Relaxed structures: CaBi2O6

Films of CaBi2O6 with (11-20) faces were cut to different thicknesses. Each has the bulk's composition, and bare surfaces. Indices refer to the conventional cell of the ordered crystal (P-31m). The in-plane lattice was held at the bulk's, and all atoms relaxed.

The (11-20) surface of CaBi2O6 (P-31m), 5.5 Å film, relaxed in HSE06:
18
Lattice="9.5306 0 0 0 5.047 0 0 0 17.7567" pbc="T T F"
O 3.087 3.695 6.529
O 6.443 3.695 6.529
O 0 3.946 6.816
Bi 1.63 2.887 7.528
Bi 7.901 2.887 7.528
Ca 4.765 4.792 7.655
O 0 1.604 8.02
O 2.961 1.367 8.337
O 6.569 1.367 8.337
O 1.804 3.68 9.42
O 7.726 3.68 9.42
O 4.765 3.443 9.737
Ca 0 0.255 10.102
Bi 3.135 2.16 10.229
Bi 6.395 2.16 10.229
O 4.765 1.101 10.941
O 1.678 1.352 11.228
O 7.853 1.352 11.228

The (11-20) surface of CaBi2O6 (P-31m), 5.5 Å film, relaxed in PBEsol:
18
Lattice="9.5861 0 0 0 4.989 0 0 0 17.7567" pbc="T T F"
O 3.114 3.682 6.518
O 6.472 3.682 6.518
O 0 3.892 6.743
Bi 1.646 2.847 7.517
Bi 7.94 2.847 7.517
Ca 4.793 4.728 7.649
O 0 1.535 8.039
O 2.996 1.319 8.328
O 6.59 1.319 8.328
O 1.797 3.67 9.429
O 7.789 3.67 9.429
O 4.793 3.454 9.718
Ca 0 0.261 10.108
Bi 3.147 2.142 10.24
Bi 6.439 2.142 10.24
O 4.793 1.097 11.014
O 1.679 1.307 11.239
O 7.907 1.307 11.239

The (11-20) surface of CaBi2O6 (P-31m), 5.5 Å film, relaxed in r2SCAN:
18
Lattice="9.584 0 0 0 5.0016 0 0 0 17.7567" pbc="T T F"
O 3.11 3.681 6.519
O 6.474 3.681 6.519
O 0 3.898 6.764
Bi 1.645 2.846 7.512
Bi 7.939 2.846 7.512
Ca 4.792 4.765 7.649
O 0 1.551 8.042
O 2.993 1.334 8.34
O 6.591 1.334 8.34
O 1.799 3.668 9.416
O 7.785 3.668 9.416
O 4.792 3.45 9.714
Ca 0 0.237 10.108
Bi 3.147 2.155 10.244
Bi 6.437 2.155 10.244
O 4.792 1.104 10.992
O 1.682 1.321 11.237
O 7.902 1.321 11.237

The (11-20) surface of CaBi2O6 (P-31m), 8.3 Å film, relaxed in HSE06:
27
Lattice="9.5306 0 0 0 5.047 0 0 0 20.5242" pbc="T T F"
O 3.082 3.747 6.56
O 6.449 3.747 6.56
O 0 3.846 6.644
Bi 1.615 2.856 7.479
Bi 7.916 2.856 7.479
Ca 4.765 4.94 7.63
O 0 1.565 7.985
O 2.973 1.489 8.458
O 6.558 1.489 8.458
O 1.68 3.729 9.347
O 7.851 3.729 9.347
O 4.765 3.686 9.586
Ca 0 0 10.262
Bi 3.146 2.523 10.262
Bi 6.385 2.523 10.262
O 4.765 1.361 10.939
O 1.68 1.318 11.177
O 7.851 1.318 11.177
O 2.973 3.558 12.066
O 6.558 3.558 12.066
O 0 3.482 12.54
Ca 4.765 0.107 12.894
Bi 1.615 2.191 13.045
Bi 7.916 2.191 13.045
O 0 1.201 13.88
O 3.082 1.3 13.964
O 6.449 1.3 13.964

The (11-20) surface of CaBi2O6 (P-31m), 8.3 Å film, relaxed in PBEsol:
27
Lattice="9.5861 0 0 0 4.989 0 0 0 20.5242" pbc="T T F"
O 0 3.746 6.553
O 3.104 3.723 6.55
O 6.482 3.723 6.55
Bi 1.63 2.79 7.464
Bi 7.956 2.79 7.464
Ca 4.793 4.868 7.606
O 0 1.478 8.027
O 3.007 1.419 8.444
O 6.579 1.419 8.444
O 1.679 3.706 9.34
O 7.908 3.706 9.34
O 4.793 3.676 9.573
Ca 0 0 10.262
Bi 3.164 2.494 10.262
Bi 6.423 2.494 10.262
O 4.793 1.313 10.952
O 1.679 1.283 11.184
O 7.908 1.283 11.184
O 3.007 3.57 12.08
O 6.579 3.57 12.08
O 0 3.511 12.497
Ca 4.793 0.121 12.918
Bi 1.63 2.199 13.06
Bi 7.956 2.199 13.06
O 0 1.243 13.972
O 3.104 1.266 13.974
O 6.482 1.266 13.974

The (11-20) surface of CaBi2O6 (P-31m), 8.3 Å film, relaxed in r2SCAN:
27
Lattice="9.584 0 0 0 5.0016 0 0 0 20.5242" pbc="T T F"
O 3.099 3.714 6.551
O 6.485 3.714 6.551
O 0 3.752 6.579
Bi 1.63 2.787 7.464
Bi 7.954 2.787 7.464
Ca 4.792 4.898 7.604
O 0 1.489 8.033
O 3.006 1.427 8.452
O 6.578 1.427 8.452
O 1.684 3.699 9.333
O 7.9 3.699 9.333
O 4.792 3.671 9.568
Ca 0 0 10.262
Bi 3.165 2.501 10.262
Bi 6.419 2.501 10.262
O 4.792 1.331 10.956
O 1.684 1.303 11.191
O 7.9 1.303 11.191
O 3.006 3.574 12.072
O 6.578 3.574 12.072
O 0 3.513 12.491
Ca 4.792 0.104 12.92
Bi 1.63 2.215 13.06
Bi 7.954 2.215 13.06
O 0 1.25 13.945
O 3.099 1.287 13.973
O 6.485 1.287 13.973

The (11-20) surface of CaBi2O6 (P-31m), 11.1 Å film, relaxed in HSE06:
36
Lattice="9.5306 0 0 0 5.047 0 0 0 23.2917" pbc="T T F"
O 3.084 3.735 6.558
O 6.447 3.735 6.558
O 0 3.881 6.665
Bi 1.609 2.884 7.498
Bi 7.922 2.884 7.498
Ca 4.765 4.929 7.608
O 0 1.595 8.002
O 2.943 1.465 8.453
O 6.587 1.465 8.453
O 1.695 3.742 9.374
O 7.835 3.742 9.374
O 4.765 3.636 9.533
Bi 3.158 2.49 10.249
Bi 6.372 2.49 10.249
Ca 0 0.057 10.338
O 4.765 1.337 10.961
O 1.692 1.421 11.278
O 7.839 1.421 11.278
O 3.074 3.626 12.014
O 6.457 3.626 12.014
O 0 3.71 12.331
Bi 1.607 2.557 13.042
Bi 7.924 2.557 13.042
Ca 4.765 4.99 12.954
O 0 1.411 13.759
O 3.07 1.305 13.918
O 6.461 1.305 13.918
O 1.822 3.582 14.838
O 7.708 3.582 14.838
O 4.765 3.452 15.289
Ca 0 0.118 15.684
Bi 3.156 2.163 15.793
Bi 6.374 2.163 15.793
O 4.765 1.166 16.627
O 1.681 1.312 16.734
O 7.849 1.312 16.734

The (11-20) surface of CaBi2O6 (P-31m), 11.1 Å film, relaxed in PBEsol:
36
Lattice="9.5861 0 0 0 4.989 0 0 0 23.2917" pbc="T T F"
O 3.108 3.693 6.543
O 6.478 3.693 6.543
O 0 3.761 6.566
Bi 1.625 2.802 7.48
Bi 7.961 2.802 7.48
Ca 4.793 4.845 7.579
O 0 1.49 8.041
O 2.973 1.377 8.435
O 6.613 1.377 8.435
O 1.688 3.699 9.364
O 7.898 3.699 9.364
O 4.793 3.606 9.505
Bi 3.178 2.444 10.246
Bi 6.408 2.444 10.246
Ca 0 0.066 10.294
O 4.793 1.274 10.98
O 1.693 1.364 11.282
O 7.893 1.364 11.282
O 3.1 3.625 12.01
O 6.486 3.625 12.01
O 0 3.715 12.312
Bi 1.615 2.545 13.045
Bi 7.971 2.545 13.045
Ca 4.793 4.923 12.998
O 0 1.383 13.787
O 3.105 1.29 13.928
O 6.482 1.29 13.928
O 1.82 3.612 14.857
O 7.766 3.612 14.857
O 4.793 3.499 15.251
Ca 0 0.144 15.713
Bi 3.168 2.187 15.811
Bi 6.418 2.187 15.811
O 4.793 1.228 16.725
O 1.685 1.296 16.748
O 7.901 1.296 16.748

The (11-20) surface of CaBi2O6 (P-31m), 11.1 Å film, relaxed in r2SCAN:
36
Lattice="9.584 0 0 0 5.0016 0 0 0 23.2917" pbc="T T F"
O 3.104 3.69 6.544
O 6.48 3.69 6.544
O 0 3.773 6.597
Bi 1.625 2.802 7.479
Bi 7.959 2.802 7.479
Ca 4.792 4.879 7.581
O 0 1.505 8.044
O 2.975 1.39 8.443
O 6.609 1.39 8.443
O 1.696 3.695 9.356
O 7.888 3.695 9.356
O 4.792 3.604 9.507
Bi 3.179 2.453 10.249
Bi 6.405 2.453 10.249
Ca 0 0.067 10.285
O 4.792 1.292 10.982
O 1.696 1.379 11.281
O 7.888 1.379 11.281
O 3.096 3.623 12.011
O 6.488 3.623 12.011
O 0 3.709 12.309
Bi 1.613 2.549 13.043
Bi 7.971 2.549 13.043
Ca 4.792 4.935 13.006
O 0 1.398 13.785
O 3.096 1.307 13.935
O 6.488 1.307 13.935
O 1.817 3.612 14.849
O 7.767 3.612 14.849
O 4.792 3.497 15.248
Ca 0 0.123 15.71
Bi 3.167 2.2 15.813
Bi 6.417 2.2 15.813
O 4.792 1.229 16.695
O 1.688 1.311 16.748
O 7.896 1.311 16.748
